Relaxed structures: MgHg2Zn2O5

In MgHg2Zn2O5, every Mg atom was replaced by Be or Pb. Each began in the structure of MgHg2Zn2O5, and the atoms and the lattice relaxed within its symmetry.

MgHg2Zn2O5 (C2/m), unstable to distortion according to a learned potential, relaxed in PBE (VASP):
{"group": "C2/m", "cell": {"a": 10.301, "b": 4.546, "c": 7.126, "beta": 133.06}, "sites": [["Hg", "4i", 0.0969, 0.5, 0.7858], ["Mg", "2a", 0, 0, 0], ["O", "2b", 0, 0.5, 0], ["O", "4i", 0.0796, 0, 0.7588], ["O", "4i", 0.2487, 0.5, 0.6403], ["Zn", "4i", 0.2065, 0, 0.6042]]}
